Relaxed structures from a DFT study of S on O's site in Y2O3 (Ia-3)

They can include metastable forms and reference structures, such as a clean host or a free molecule. Learned potentials proposed many of the starting structures, and made any amorphous part.

A periodic cell (O47SY32), relaxed in r2SCAN:
80
Lattice="0 0 -10.6087 0 10.6087 0 10.6087 0 0" pbc="T T T"
Y 7.904 2.291 -10.568
Y 2.643 3.002 -10.579
Y 5.292 5.301 -10.597
Y 10.592 5.361 -10.554
Y 7.932 7.615 -10.59
Y 10.601 10.602 -10.589
O 3.82 1.369 -9.584
O 1.488 6.695 -9.556
O 9.112 9.222 -9.575
O 6.773 3.92 -9.537
O 4.272 9.077 -9.258
O 9.548 1.493 -9.222
O 1.014 3.818 -9.22
O 6.345 6.767 -9.213
O 6.663 1.024 -9.127
O 3.918 4.251 -9.098
O 9.213 6.354 -9.079
O 1.378 9.536 -9.121
Y 5.322 2.648 -8.314
Y 10.603 7.933 -8.306
Y 2.306 5.32 -7.957
Y 3.028 10.568 -7.994
Y 8.259 10.586 -7.979
Y 7.62 5.275 -7.928
Y 0.01 2.621 -7.593
Y 5.301 7.927 -7.613
O 1.421 1.005 -6.905
O 3.932 6.328 -6.786
O 6.668 9.529 -6.802
O 4.357 1.418 -6.744
O 6.362 3.776 -6.653
O 9.245 4.227 -6.741
O 1.033 6.797 -6.659
O 9.494 9.033 -6.738
O 9.093 1.311 -6.389
O 1.543 3.944 -6.398
O 3.811 9.2 -6.353
O 6.799 6.655 -6.348
Y 2.843 2.388 -5.487
Y 0.001 10.434 -5.484
Y 7.994 2.96 -5.251
Y 5.333 5.299 -5.286
Y 2.662 7.585 -5.296
Y 7.938 8.263 -5.301
Y 5.316 10.564 -5.297
Y 0.02 5.246 -5.242
O 3.849 3.93 -4.28
O 9.126 6.68 -4.257
O 1.507 9.221 -4.264
O 6.8 1.353 -4.245
S 0.838 1.773 -4.07
O 3.926 1.041 -3.857
O 4.264 6.78 -3.912
O 6.355 9.089 -3.917
O 9.239 9.541 -3.863
O 9.486 3.886 -3.804
O 6.67 4.25 -3.785
O 1.383 6.339 -3.791
Y 5.303 2.633 -2.993
Y 10.607 7.956 -2.997
Y 7.642 10.601 -2.658
Y 2.989 5.278 -2.645
Y 8.262 5.347 -2.634
Y 2.318 10.6 -2.64
Y 5.295 7.947 -2.303
Y 10.486 2.784 -2.028
O 6.646 6.364 -1.466
O 3.919 9.563 -1.506
O 9.18 1.053 -1.418
O 6.332 1.479 -1.379
O 4.247 3.796 -1.373
O 1.364 4.331 -1.404
O 9.547 6.838 -1.358
O 1.046 9.129 -1.383
O 1.462 1.399 -1.01
O 3.796 6.668 -1.042
O 6.798 9.228 -1.049
O 9.013 4.014 -0.921
Y 2.644 8.29 -0.012
Y 5.299 10.597 -0.021

A periodic cell (O47SY32, charge +2), relaxed in r2SCAN:
80
Lattice="0 0 -10.6087 0 10.6087 0 10.6087 0 0" pbc="T T T"
Y 7.906 2.272 -10.566
Y 2.693 3.002 -10.577
Y 5.315 5.294 -10.599
Y 7.945 7.607 -10.585
Y 2.662 8.281 -10.586
Y 10.601 10.548 -10.569
Y 5.298 10.592 -10.604
Y 0.004 5.352 -10.547
O 3.806 1.364 -9.561
O 1.485 6.703 -9.563
O 9.124 9.198 -9.573
O 6.799 3.913 -9.547
O 9.579 1.479 -9.239
O 1.032 3.791 -9.24
O 6.354 6.773 -9.219
O 4.261 9.101 -9.225
O 6.663 1.018 -9.129
O 3.942 4.255 -9.12
O 9.23 6.337 -9.075
O 1.375 9.563 -9.08
Y 5.319 2.643 -8.327
Y 10.607 7.94 -8.305
Y 2.361 5.347 -7.998
Y 8.234 10.552 -7.997
Y 7.626 5.282 -7.941
Y 3.005 10.584 -7.946
Y 0.013 2.62 -7.593
Y 5.302 7.935 -7.612
O 3.943 6.344 -6.761
O 6.657 9.53 -6.768
O 1.416 1.023 -6.688
O 4.333 1.469 -6.715
O 6.331 3.784 -6.671
O 9.246 4.208 -6.719
O 1.058 6.832 -6.669
O 9.499 9.025 -6.702
O 1.595 4 -6.464
O 9.017 1.28 -6.448
O 6.809 6.654 -6.351
O 3.803 9.217 -6.342
Y 2.845 2.449 -5.474
Y 7.878 2.897 -5.376
Y 0.078 5.356 -5.374
Y 10.506 10.441 -5.439
Y 5.347 5.33 -5.274
Y 2.68 7.624 -5.284
Y 7.913 8.242 -5.279
Y 5.282 10.561 -5.288
S 0.287 2.353 -4.381
O 6.749 1.339 -4.252
O 3.876 3.959 -4.26
O 9.129 6.58 -4.251
O 1.473 9.316 -4.25
O 3.779 1.105 -3.856
O 9.763 3.548 -3.899
O 4.27 6.802 -3.904
O 6.334 9.092 -3.906
O 6.788 4.201 -3.814
O 1.386 6.351 -3.814
O 9.218 9.517 -3.83
Y 5.302 2.643 -2.987
Y 10.607 7.939 -2.98
Y 3.002 5.304 -2.633
Y 8.261 5.341 -2.587
Y 2.364 10.535 -2.587
Y 7.612 10.586 -2.64
Y 5.309 7.94 -2.288
Y 10.573 2.681 -1.869
O 6.689 6.333 -1.5
O 3.925 9.556 -1.503
O 9.201 1.005 -1.418
O 6.327 1.47 -1.38
O 4.27 3.808 -1.378
O 1.388 4.305 -1.413
O 9.553 6.807 -1.36
O 1.061 9.084 -1.364
O 1.519 1.347 -1.067
O 9.056 3.967 -0.982
O 3.821 6.675 -1.022
O 6.792 9.215 -1.028

A periodic cell (O47SY32, charge +4), relaxed in r2SCAN:
80
Lattice="0 0 -10.6087 0 10.6087 0 10.6087 0 0" pbc="T T T"
Y 5.326 0.001 -10.559
Y 7.925 2.368 -10.578
Y 0.018 5.347 -10.551
Y 7.964 7.614 -10.605
Y 2.757 8.212 -10.532
Y 0.124 10.529 -10.536
O 3.791 1.382 -9.616
O 6.84 3.93 -9.587
O 9.169 9.25 -9.615
O 1.514 6.675 -9.533
O 9.6 1.483 -9.344
O 1.065 3.804 -9.251
O 6.35 6.802 -9.238
O 4.297 9.16 -9.199
O 6.703 1.084 -9.136
O 3.936 4.263 -9.143
O 9.235 6.355 -9.108
O 1.386 9.595 -9.044
Y 5.33 2.694 -8.34
Y 0.012 7.914 -8.322
Y 3.037 0.017 -7.981
Y 8.271 0 -8.029
Y 2.341 5.311 -7.958
Y 7.618 5.311 -7.968
Y 10.606 2.698 -7.651
Y 5.301 7.95 -7.634
O 9.231 4.257 -6.81
O 3.932 6.366 -6.788
O 6.67 9.576 -6.826
O 1.435 1.12 -6.727
O 4.313 1.525 -6.742
O 6.351 3.822 -6.698
O 1.061 6.836 -6.683
O 9.521 9.059 -6.713
O 9.152 1.333 -6.394
O 1.483 3.953 -6.358
O 6.821 6.697 -6.362
O 3.779 9.256 -6.353
Y 0.053 10.492 -5.647
Y 2.841 2.434 -5.478
Y 10.605 5.361 -5.359
Y 7.89 8.255 -5.374
Y 5.276 10.604 -5.374
Y 7.951 2.982 -5.338
Y 5.338 5.336 -5.317
Y 2.678 7.625 -5.325
O 6.692 1.397 -4.301
O 3.846 3.978 -4.288
O 9.148 6.797 -4.228
O 1.408 9.338 -4.24
O 9.644 3.813 -3.972
O 6.356 9.117 -3.965
O 3.751 1.115 -3.879
O 4.283 6.835 -3.939
O 6.722 4.265 -3.835
O 1.403 6.358 -3.819
O 9.265 9.828 -3.703
Y 5.28 2.718 -3.023
S 10.271 0.205 -2.866
Y 0.117 7.848 -2.906
Y 7.293 0.02 -2.674
Y 8.296 5.349 -2.681
Y 3.052 5.358 -2.66
Y 2.458 10.47 -2.567
Y 0.036 2.959 -2.27
Y 5.345 7.904 -2.303
O 9.267 0.982 -1.836
O 1.414 4.375 -1.477
O 6.724 6.338 -1.499
O 4.028 9.553 -1.482
O 6.361 1.53 -1.381
O 4.266 3.83 -1.4
O 9.581 6.783 -1.367
O 1.429 1.406 -1.282
O 1.222 8.951 -1.261
O 9.154 3.904 -1.068
O 3.877 6.681 -1.044
O 6.806 9.238 -1.041
Y 2.684 3.022 -0.018
Y 5.332 5.306 -0.01

A periodic cell (O47SY32, charge -2), relaxed in r2SCAN:
80
Lattice="0 0 -10.6087 0 10.6087 0 10.6087 0 0" pbc="T T T"
Y 0.015 0.007 -10.572
Y 5.313 0.025 -10.602
Y 2.658 3.03 -10.596
Y 7.957 7.635 -10.594
Y 7.882 2.305 -10.526
Y 0.022 5.364 -10.532
O 3.816 1.404 -9.592
O 1.515 6.696 -9.568
O 9.138 9.228 -9.567
O 6.764 3.95 -9.538
O 3.905 4.376 -9.294
O 4.288 9.098 -9.259
O 9.552 1.5 -9.216
O 1.022 3.803 -9.211
O 6.371 6.798 -9.239
O 6.675 1.007 -9.114
O 9.24 6.369 -9.079
O 1.401 9.541 -9.12
Y 0.051 7.915 -8.292
Y 5.19 2.789 -8.23
Y 3.059 10.588 -7.983
Y 8.268 10.596 -7.969
Y 2.418 5.185 -7.851
Y 7.645 5.283 -7.932
Y 0.015 2.638 -7.577
Y 5.321 7.947 -7.621
O 1.429 1.003 -6.921
O 4.442 1.3 -6.757
O 3.927 6.458 -6.814
O 6.704 9.518 -6.787
O 6.502 3.757 -6.675
O 9.251 4.259 -6.743
O 9.533 9.037 -6.726
O 1.043 6.8 -6.632
O 9.111 1.316 -6.376
O 6.799 6.649 -6.374
O 1.39 3.943 -6.326
O 3.819 9.214 -6.336
Y 2.93 2.478 -5.602
Y 0.023 10.472 -5.465
Y 5.228 5.186 -5.42
Y 2.674 7.609 -5.297
Y 7.946 8.25 -5.308
Y 5.328 10.56 -5.285
Y 8.012 2.97 -5.248
Y 0.014 5.271 -5.241
O 1.517 9.241 -4.252
O 6.835 1.347 -4.238
O 3.83 3.915 -4.18
O 9.12 6.703 -4.234
S 0.919 1.813 -4.068
O 4.253 6.777 -3.932
O 6.392 9.08 -3.909
O 9.254 9.56 -3.851
O 3.982 1.016 -3.833
O 9.491 3.908 -3.785
O 6.67 4.237 -3.807
O 1.38 6.36 -3.772
Y 5.311 2.638 -2.995
Y 0.011 7.971 -2.987
Y 3 5.286 -2.651
Y 2.344 0.023 -2.647
Y 7.655 -0.001 -2.648
Y 8.25 5.353 -2.648
Y 5.295 7.957 -2.33
Y 10.478 2.786 -2.033
O 6.673 6.41 -1.501
O 3.934 9.578 -1.501
O 9.185 1.055 -1.398
O 6.349 1.492 -1.369
O 4.275 3.802 -1.395
O 1.364 4.335 -1.408
O 9.567 6.841 -1.355
O 1.056 9.142 -1.378
O 3.819 6.697 -1.068
O 1.467 1.402 -1.007
O 6.808 9.245 -1.041
O 9.01 4.022 -0.913
Y 5.324 5.316 -0.034
Y 2.661 8.288 -0.005

A periodic cell (O47SY32, charge -1, atomic moments summing to 0.6 μB), relaxed in r2SCAN:
80
Lattice="0 0 -10.6087 0 10.6087 0 10.6087 0 0" pbc="T T T"
Y 0.01 0.005 -10.579
Y 2.657 3.022 -10.598
Y 7.953 7.63 -10.591
Y 7.895 2.306 -10.543
Y 0.009 5.365 -10.54
O 3.815 1.395 -9.582
O 9.129 9.232 -9.569
O 6.767 3.939 -9.531
O 1.52 6.686 -9.546
O 4.288 9.09 -9.261
O 9.552 1.501 -9.219
O 1.028 3.808 -9.215
O 3.919 4.326 -9.227
O 6.367 6.789 -9.226
O 6.659 1.041 -9.106
O 9.235 6.365 -9.076
O 1.397 9.54 -9.121
Y 5.243 2.737 -8.257
Y 0.031 7.928 -8.299
Y 3.055 10.572 -7.985
Y 8.264 10.6 -7.973
Y 2.374 5.245 -7.899
Y 7.638 5.284 -7.926
Y 0.013 2.637 -7.582
Y 5.319 7.94 -7.617
O 1.441 1.02 -6.924
O 4.429 1.32 -6.757
O 3.933 6.407 -6.806
O 6.696 9.522 -6.795
O 6.461 3.761 -6.663
O 9.251 4.251 -6.738
O 9.527 9.045 -6.732
O 1.046 6.798 -6.647
O 9.108 1.317 -6.381
O 1.445 3.956 -6.361
O 6.796 6.649 -6.351
O 3.822 9.201 -6.34
Y 2.934 2.467 -5.593
Y 0.024 10.468 -5.474
Y 5.264 5.22 -5.375
Y 2.675 7.597 -5.293
Y 7.95 8.262 -5.305
Y 5.333 10.555 -5.286
Y 8.014 2.969 -5.243
Y 0.021 5.263 -5.237
O 1.52 9.239 -4.262
O 6.827 1.352 -4.239
O 3.838 3.928 -4.208
O 9.127 6.701 -4.242
S 0.913 1.816 -4.086
O 3.961 1.04 -3.861
O 4.272 6.775 -3.927
O 6.386 9.081 -3.906
O 9.256 9.564 -3.859
O 9.491 3.906 -3.786
O 6.671 4.255 -3.804
O 1.387 6.356 -3.777
Y 5.312 2.641 -2.997
Y 0.012 7.972 -2.992
Y 2.337 0.023 -2.651
Y 7.654 -0.001 -2.65
Y 3 5.289 -2.645
Y 8.261 5.358 -2.64
Y 5.297 7.959 -2.315
Y 10.48 2.792 -2.025
O 6.668 6.397 -1.487
O 3.929 9.583 -1.504
O 9.186 1.058 -1.405
O 6.343 1.492 -1.371
O 4.27 3.805 -1.387
O 1.367 4.339 -1.405
O 9.568 6.845 -1.355
O 1.059 9.142 -1.382
O 3.813 6.691 -1.054
O 1.47 1.403 -1.012
O 6.806 9.244 -1.037
O 9.012 4.027 -0.91
Y 5.309 0.016 -0.002
Y 5.316 5.317 -0.017
Y 2.658 8.292 -0.007

A periodic cell (O47SY32, charge +1, atomic moments summing to 0.8 μB), relaxed in r2SCAN:
80
Lattice="0 0 -10.6087 0 10.6087 0 10.6087 0 0" pbc="T T T"
Y 7.891 2.282 -10.565
Y 2.666 3.01 -10.576
Y 5.305 5.302 -10.603
Y 7.936 7.615 -10.594
Y 10.59 10.577 -10.576
Y 10.603 5.372 -10.546
O 3.812 1.37 -9.583
O 1.49 6.702 -9.551
O 9.11 9.216 -9.571
O 6.778 3.918 -9.537
O 4.264 9.084 -9.26
O 9.55 1.488 -9.228
O 1.022 3.815 -9.227
O 6.35 6.771 -9.224
O 6.656 1.018 -9.132
O 3.927 4.257 -9.107
O 9.221 6.357 -9.079
O 1.375 9.543 -9.114
Y 5.321 2.647 -8.32
Y 10.603 7.939 -8.3
Y 2.327 5.333 -7.97
Y 3.018 10.574 -7.987
Y 8.243 10.575 -7.986
Y 7.626 5.279 -7.935
Y 0.01 2.622 -7.605
Y 5.3 7.93 -7.622
O 1.42 1.011 -6.854
O 3.934 6.338 -6.776
O 6.658 9.532 -6.789
O 4.349 1.435 -6.741
O 6.357 3.776 -6.659
O 9.248 4.22 -6.735
O 1.04 6.805 -6.656
O 9.491 9.034 -6.727
O 9.075 1.301 -6.408
O 1.557 3.958 -6.422
O 6.801 6.657 -6.357
O 3.806 9.208 -6.359
Y 2.85 2.419 -5.502
Y 10.571 10.438 -5.484
Y 7.961 2.93 -5.299
Y 0.05 5.279 -5.288
Y 5.344 5.314 -5.285
Y 2.671 7.609 -5.294
Y 7.925 8.253 -5.296
Y 5.295 10.56 -5.299
O 6.764 1.349 -4.253
O 3.862 3.944 -4.281
O 9.123 6.633 -4.255
O 1.494 9.291 -4.262
S 0.641 2.003 -4.175
O 3.834 1.08 -3.871
O 4.266 6.789 -3.914
O 6.345 9.093 -3.917
O 9.231 9.535 -3.86
O 9.579 3.771 -3.813
O 6.721 4.232 -3.798
O 1.386 6.362 -3.8
Y 5.298 2.643 -2.995
Y 10.603 7.956 -2.994
Y 7.628 10.6 -2.658
Y 2.991 5.292 -2.644
Y 8.271 5.332 -2.612
Y 2.321 10.596 -2.614
Y 5.296 7.947 -2.305
Y 10.51 2.755 -1.914
O 6.67 6.349 -1.494
O 3.899 9.575 -1.525
O 9.178 1.032 -1.407
O 6.322 1.476 -1.385
O 4.254 3.805 -1.379
O 1.378 4.335 -1.394
O 9.551 6.83 -1.364
O 1.045 9.123 -1.383
O 1.475 1.386 -1.04
O 3.808 6.676 -1.041
O 6.786 9.224 -1.05
O 9.019 4.008 -0.919
Y 2.644 8.286 -0.006
Y 5.291 10.597 -0.019

A periodic cell (O47SY32, charge +3, atomic moments summing to 0.8 μB), relaxed in r2SCAN:
80
Lattice="0 0 -10.6087 0 10.6087 0 10.6087 0 0" pbc="T T T"
Y 7.926 2.275 -10.574
Y 2.686 2.994 -10.588
Y 0.002 5.327 -10.558
Y 5.304 5.297 -10.602
Y 7.942 7.606 -10.587
Y 2.672 8.278 -10.574
Y 0.004 10.559 -10.579
Y 5.31 10.588 -10.592
O 3.793 1.358 -9.562
O 6.805 3.914 -9.566
O 1.492 6.688 -9.565
O 9.124 9.208 -9.581
O 9.58 1.469 -9.212
O 1.043 3.79 -9.21
O 6.344 6.783 -9.223
O 4.249 9.119 -9.202
O 6.678 1.02 -9.126
O 3.931 4.256 -9.127
O 9.229 6.328 -9.088
O 1.369 9.586 -9.063
Y 5.314 2.644 -8.357
Y 10.605 7.938 -8.337
Y 2.361 5.345 -8
Y 7.608 5.297 -7.958
Y 8.24 10.539 -8.004
Y 3.003 10.586 -7.941
Y 10.603 2.64 -7.595
Y 5.3 7.939 -7.612
O 3.935 6.348 -6.765
O 6.663 9.531 -6.768
O 4.351 1.465 -6.723
O 6.288 3.798 -6.693
O 9.217 4.215 -6.734
O 1.062 6.854 -6.691
O 9.509 9.006 -6.707
O 1.399 1.082 -6.567
O 9.015 1.252 -6.392
O 1.593 4.013 -6.393
O 6.804 6.659 -6.348
O 3.798 9.226 -6.336
Y 2.922 2.418 -5.454
Y 7.796 2.92 -5.404
Y 0.024 5.452 -5.416
Y 10.529 10.362 -5.435
Y 5.332 5.347 -5.274
Y 2.685 7.623 -5.283
Y 7.9 8.244 -5.277
Y 5.295 10.547 -5.283
S 0.132 2.517 -4.686
O 6.743 1.347 -4.252
O 3.881 3.96 -4.242
O 9.109 6.602 -4.238
O 1.478 9.292 -4.235
O 9.719 3.579 -3.916
O 4.262 6.808 -3.901
O 6.338 9.092 -3.902
O 3.787 1.105 -3.846
O 6.782 4.204 -3.825
O 1.362 6.341 -3.83
O 9.232 9.53 -3.825
Y 5.311 2.647 -2.963
Y 10.607 7.932 -2.954
Y 2.996 5.313 -2.634
Y 8.252 5.343 -2.586
Y 2.4 10.494 -2.582
Y 7.608 10.587 -2.638
Y 5.313 7.937 -2.282
Y 10.587 2.668 -1.968
O 6.688 6.33 -1.496
O 3.943 9.543 -1.48
O 9.229 1.016 -1.447
O 6.343 1.469 -1.369
O 4.26 3.811 -1.374
O 1.378 4.275 -1.437
O 9.552 6.788 -1.354
O 1.07 9.078 -1.348
O 1.519 1.348 -1.135
O 9.094 3.932 -1.023
O 3.816 6.676 -1.024
O 6.799 9.216 -1.029

A periodic cell (O47SY32, charge +6), relaxed in r2SCAN:
80
Lattice="0 0 -10.6087 0 10.6087 0 10.6087 0 0" pbc="T T T"
Y 5.305 0.019 -10.553
Y 7.873 2.389 -10.56
Y 0.011 5.311 -10.533
Y 2.857 8.182 -10.437
Y 0.116 0.171 -10.293
O 3.779 1.375 -9.605
O 6.832 3.948 -9.584
O 1.504 6.689 -9.573
O 9.199 9.334 -9.582
O 6.383 6.823 -9.255
O 9.522 1.584 -9.247
O 1.071 3.779 -9.245
O 3.951 4.281 -9.151
O 4.317 9.123 -9.195
O 1.453 9.559 -9.17
O 6.676 1.07 -9.133
O 9.241 6.39 -9.126
Y 5.326 2.71 -8.328
Y 0.012 7.923 -8.331
Y 3.062 0.009 -7.967
Y 8.241 0.014 -7.967
Y 2.357 5.317 -7.978
Y 7.64 5.317 -7.976
Y 0.016 2.705 -7.603
Y 5.328 7.92 -7.628
O 4.337 1.497 -6.76
O 9.238 4.242 -6.819
O 3.95 6.349 -6.801
O 6.681 9.555 -6.81
O 1.457 1.074 -6.727
O 6.372 3.813 -6.7
O 1.067 6.837 -6.703
O 9.541 9.057 -6.675
O 1.513 3.947 -6.383
O 6.831 6.683 -6.371
O 9.198 1.303 -6.321
O 3.795 9.248 -6.349
Y 0.099 10.455 -5.618
Y 2.89 2.47 -5.532
Y 0.019 5.308 -5.411
Y 7.871 8.231 -5.381
Y 5.303 10.6 -5.389
Y 7.967 2.966 -5.334
Y 5.355 5.322 -5.327
Y 2.712 7.595 -5.341
O 6.712 1.384 -4.291
O 3.872 3.965 -4.297
O 9.147 6.743 -4.26
O 1.443 9.284 -4.162
O 9.689 3.765 -3.983
O 6.36 9.114 -3.953
O 3.79 1.144 -3.91
O 1.436 6.27 -3.876
O 4.295 6.816 -3.937
O 6.75 4.259 -3.838
O 9.328 9.802 -3.573
Y 0.064 7.656 -3.057
Y 5.313 2.74 -3.027
Y 7.271 0.014 -2.667
S 10.271 0.032 -2.685
Y 3.078 5.32 -2.671
Y 8.286 5.305 -2.664
Y 2.532 10.604 -2.663
Y 0.087 2.958 -2.267
Y 5.328 7.89 -2.306
O 9.332 0.856 -1.786
O 0.268 9.617 -1.726
O 1.428 4.378 -1.469
O 6.75 6.361 -1.507
O 6.35 1.515 -1.381
O 4.297 3.832 -1.4
O 9.65 6.778 -1.378
O 3.823 9.495 -1.439
O 1.456 1.405 -1.257
O 9.167 3.851 -1.083
O 3.867 6.681 -1.039
O 6.73 9.246 -1.043
Y 2.716 3.042 -0.008
Y 5.354 5.322 -0.01
Y 7.986 7.664 -0.01

A periodic cell (O47SY32, charge +5, atomic moments summing to 0.8 μB), relaxed in r2SCAN:
80
Lattice="0 0 -10.6087 0 10.6087 0 10.6087 0 0" pbc="T T T"
Y 5.321 -0.001 -10.554
Y 7.895 2.389 -10.555
Y 2.722 8.255 -10.556
Y 0.006 5.337 -10.535
Y 0.12 0.001 -10.431
O 3.78 1.376 -9.623
O 6.819 3.946 -9.585
O 1.5 6.699 -9.563
O 9.168 9.279 -9.601
O 9.566 1.521 -9.309
O 1.063 3.801 -9.251
O 6.359 6.811 -9.245
O 4.266 9.13 -9.226
O 6.685 1.085 -9.127
O 3.927 4.27 -9.148
O 9.228 6.362 -9.112
O 1.391 9.589 -9.039
Y 5.318 2.704 -8.337
Y 10.607 7.908 -8.322
Y 3.051 0.013 -7.977
Y 8.248 0.004 -8.004
Y 2.336 5.327 -7.974
Y 7.616 5.313 -7.97
Y 0.004 2.706 -7.635
Y 5.292 7.939 -7.648
O 9.229 4.251 -6.814
O 3.929 6.36 -6.792
O 6.66 9.561 -6.829
O 1.452 1.114 -6.737
O 4.325 1.514 -6.749
O 6.354 3.816 -6.7
O 1.059 6.842 -6.689
O 9.512 9.05 -6.705
O 9.179 1.31 -6.357
O 1.494 3.958 -6.369
O 6.81 6.69 -6.374
O 3.783 9.255 -6.35
Y 0.092 10.458 -5.684
Y 2.861 2.452 -5.498
Y -0.001 5.345 -5.379
Y 7.874 8.23 -5.389
Y 5.291 10.603 -5.378
Y 7.956 2.977 -5.34
Y 5.339 5.329 -5.323
Y 2.692 7.613 -5.335
O 6.713 1.386 -4.29
O 3.859 3.974 -4.288
O 9.148 6.784 -4.231
O 1.404 9.345 -4.213
O 9.658 3.794 -3.976
O 6.372 9.113 -3.961
O 3.775 1.133 -3.896
O 4.289 6.833 -3.942
O 6.731 4.261 -3.844
O 1.418 6.327 -3.838
O 9.337 9.792 -3.609
Y 5.299 2.727 -3.022
Y 0.109 7.766 -2.94
S 10.302 0.166 -2.837
Y 7.287 0.009 -2.666
Y 8.282 5.335 -2.676
Y 3.07 5.35 -2.665
Y 2.506 10.52 -2.604
Y 0.065 2.991 -2.262
Y 5.34 7.901 -2.303
O 9.34 0.873 -1.808
O 1.422 4.399 -1.469
O 6.72 6.343 -1.499
O 3.989 9.548 -1.479
O 6.374 1.519 -1.379
O 4.275 3.836 -1.399
O 9.59 6.764 -1.37
O 1.418 1.412 -1.318
O 1.064 9.098 -1.319
O 9.153 3.877 -1.074
O 3.847 6.708 -1.042
O 6.786 9.239 -1.039
Y 2.694 3.034 -0.015
Y 5.318 5.33 -0.005
Y 7.968 7.626 0.001

A periodic cell (O47SY32, charge +6), relaxed in r2SCAN:
80
Lattice="0 0 -10.6087 0 10.6087 0 10.6087 0 0" pbc="T T T"
Y 2.71 8.261 -10.595
Y 0.008 0.034 -10.523
Y 7.951 2.312 -10.54
O 3.875 1.448 -9.701
O 6.813 3.935 -9.575
O 1.478 6.704 -9.609
O 9.108 9.198 -9.639
O 1.078 3.855 -9.266
O 6.375 6.781 -9.254
O 9.207 6.242 -9.2
O 4.269 9.135 -9.209
O 6.677 1.035 -9.12
O 3.938 4.303 -9.137
O 9.534 1.419 -8.983
O 1.31 9.634 -8.793
Y 10.503 7.786 -8.446
Y 5.361 2.728 -8.34
Y 3.222 0.148 -8.107
Y 8.191 10.445 -8.093
Y 7.651 5.256 -7.969
Y 2.364 5.364 -8.019
Y 0.122 2.795 -7.675
Y 5.375 7.879 -7.728
O 1.563 1.272 -6.972
O 3.987 6.385 -6.827
O 9.481 9.057 -6.804
O 6.535 9.567 -6.802
O 4.393 1.513 -6.717
O 6.409 3.798 -6.671
O 9.257 4.178 -6.739
O 1.034 7 -6.67
Y 0.858 9.923 -6.517
O 6.859 6.695 -6.395
O 1.542 4.078 -6.34
O 3.179 9.466 -6.11
O 9.725 0.981 -5.526
Y 2.861 2.456 -5.494
Y 2.81 7.45 -5.359
Y 7.897 8.299 -5.371
Y 5.402 5.314 -5.316
Y 10.608 5.394 -5.307
Y 5.259 0.01 -5.241
Y 7.945 3.034 -5.227
O 6.769 1.381 -4.29
O 3.862 4.007 -4.31
O 0.922 10.482 -4.255
O 9.137 6.825 -4.215
S 10.113 0.521 -4.14
O 9.656 3.833 -3.92
O 4.353 6.803 -3.946
O 6.41 9.167 -3.913
O 3.78 1.182 -3.836
O 6.759 4.257 -3.843
O 1.413 6.6 -3.796
O 9.298 9.859 -3.83
Y 5.295 2.728 -3.001
Y 10.581 7.928 -2.856
Y 8.309 5.334 -2.662
Y 3.015 5.352 -2.66
Y 7.483 0.083 -2.538
Y 2.475 0.079 -2.435
Y 5.353 7.941 -2.321
Y 10.485 2.746 -2.184
O 1.367 4.285 -1.565
O 6.706 6.341 -1.528
O 3.981 9.565 -1.48
O 9.206 1.014 -1.365
O 6.328 1.543 -1.371
O 4.257 3.875 -1.428
O 9.592 6.803 -1.386
O 1.107 9.182 -1.37
O 1.464 1.441 -1.118
O 9.105 3.925 -1.03
O 3.83 6.717 -1.048
O 6.805 9.233 -1.037
Y 0.029 5.294 -0.051
Y 5.356 0.008 -0.009
Y 2.694 3.069 -0.05
Y 5.331 5.302 -0.038
Y 7.926 7.575 -0.046
